Crystal record: Rb2CP2 (C2/m)

This crystal was derived from Rb2CN2 (C2/m) by replacing N by P.

Method
We optimised the atoms and lattice with plane-wave r2SCAN in our DFT code, keeping the symmetry. We then ran the hybrid HSE06 (our DFT code) on the result. For comparison we relaxed it with PBEsol (our DFT code) and the machine-learned potential PET-OMat-S.

Computing times, on virtual CPUs of a shared AMD EPYC server
Method | k-points | One run
r2SCAN (our DFT code) | 6×6×5 | 34 s on 1 CPU
PBEsol (our DFT code) | 6×6×5 | 23 s on 1 CPU
rSCAN (GPAW) | 6×6×5 | not given
HSE06 (our DFT code) | 3×3×3 | 19 s on 1 CPU
PET-OMat-S | n/a | under 1 s on 1 CPU
One run is the wall time to compute the 5-atom cell from scratch, at fixed geometry with those k-points, plus any analysis of its bands, orbitals and charges, which differs between methods.

A machine-learned potential finds that this structure, once disturbed, distorts and gains at least 14 meV per atom. The formation energy's elemental references include diamond-cubic C and orthorhombic P.

Properties
Property | r2SCAN | HSE06 | PBEsol | PET-OMat-S
Band gap (eV) | 1.83 | 2.26 | 1.56 | n/a
Formation energy (eV/atom) | −0.284 | n/a | −0.100 | −0.183
Volume per atom (Å³) | 32.92 | n/a | 31.63 | 33.83
Mean static permittivity | 6.6 | n/a | 7.3 | n/a
Harmonic-mean electron mass (m_e) | 1.207 | n/a | n/a | n/a
Long-wavelength refractive index | 1.90 | n/a | 2.00 | n/a
Highest TO phonon at Γ (cm⁻¹) | 1300 | n/a | 1284 | 1275

In r2SCAN the gap is indirect; the valence edge is mainly P p.

Stability
At 0 K, r2SCAN finds no imaginary vibration at the zone centre, though PBEsol finds a vibration that is very soft or unstable.

Structure
The crystal is monoclinic (C2/m). Its primitive cell in fractional coordinates:
a, b, c = 5.002, 5.002, 6.882 Å; α, β, γ = 102.06°, 102.06°, 89.06°
C 0 0 0
P 0.1823 0.1823 0.2123
P 0.8177 0.8177 0.7877
Rb 0.3014 0.3014 0.7433
Rb 0.6986 0.6986 0.2567